Relaxed structures: GaAlAs2

In GaAlAs2, one Ga atom in 9 (site 3 of 3) was replaced by Ti, Cd or Sn. All runs used one cell of 36 atoms, in which the atoms and the lattice relaxed.

Ti substituting for Ga (site 3 of 3) in GaAlAs2 (P3m1), 1 in 9, spin-polarized, relaxed in PBEsol (GPAW):
{"group": "P31m", "cell": {"a": 6.958, "c": 19.833}, "sites": [["Al", "1a", 0, 0, 0.8339], ["Al", "2b", "1/3", "2/3", 0.8332], ["Al", "3c", 0, 0.3345, 0.3342], ["Al", "3c", 0, 0.3353, 0.9994], ["As", "1a", 0, 0, 0.0395], ["As", "1a", 0, 0, 0.3749], ["As", "1a", 0, 0, 0.7092], ["As", "2b", "1/3", "2/3", 0.0418], ["As", "2b", "1/3", "2/3", 0.3755], ["As", "2b", "1/3", "2/3", 0.7087], ["As", "3c", 0, 0.3331, 0.542], ["As", "3c", 0, 0.3332, 0.2097], ["As", "3c", 0, 0.3341, 0.8748], ["Ga", "1a", 0, 0, 0.4996], ["Ga", "2b", "1/3", "2/3", 0.167], ["Ga", "2b", "1/3", "2/3", 0.5003], ["Ga", "3c", 0, 0.333, 0.6666], ["Ti", "1a", 0, 0, 0.1657]]}

Cd substituting for Ga (site 3 of 3) in GaAlAs2 (P3m1), 1 in 9, relaxed in PBEsol (GPAW):
{"group": "P31m", "cell": {"a": 6.949, "c": 19.952}, "sites": [["Al", "1a", 0, 0, 0.8348], ["Al", "2b", "1/3", "2/3", 0.8319], ["Al", "3c", 0, 0.3335, 0.9982], ["Al", "3c", 0, 0.3379, 0.3348], ["As", "1a", 0, 0, 0.0356], ["As", "1a", 0, 0, 0.374], ["As", "1a", 0, 0, 0.7104], ["As", "2b", "1/3", "2/3", 0.0414], ["As", "2b", "1/3", "2/3", 0.3782], ["As", "2b", "1/3", "2/3", 0.7081], ["As", "3c", 0, 0.3313, 0.5428], ["As", "3c", 0, 0.3362, 0.8742], ["As", "3c", 0, 0.3476, 0.2119], ["Cd", "1a", 0, 0, 0.1645], ["Ga", "1a", 0, 0, 0.4982], ["Ga", "2b", "1/3", "2/3", 0.1654], ["Ga", "2b", "1/3", "2/3", 0.5016], ["Ga", "3c", 0, 0.3315, 0.6665]]}

Sn substituting for Ga (site 3 of 3) in GaAlAs2 (P3m1), 1 in 9, spin-polarized, relaxed in PBEsol (GPAW):
{"group": "P31m", "cell": {"a": 6.988, "c": 19.904}, "sites": [["Al", "1a", 0, 0, 0.8335], ["Al", "2b", "1/3", "2/3", 0.8314], ["Al", "3c", 0, 0.337, 0.3375], ["Al", "3c", 0, 0.3373, 0.9969], ["As", "1a", 0, 0, 0.0336], ["As", "1a", 0, 0, 0.3744], ["As", "1a", 0, 0, 0.7093], ["As", "2b", "1/3", "2/3", 0.0402], ["As", "2b", "1/3", "2/3", 0.3779], ["As", "2b", "1/3", "2/3", 0.7077], ["As", "3c", 0, 0.3321, 0.5423], ["As", "3c", 0, 0.3352, 0.8733], ["As", "3c", 0, 0.3566, 0.2129], ["Ga", "1a", 0, 0, 0.5], ["Ga", "2b", "1/3", "2/3", 0.1645], ["Ga", "2b", "1/3", "2/3", 0.5025], ["Ga", "3c", 0, 0.3321, 0.6669], ["Sn", "1a", 0, 0, 0.1678]]}
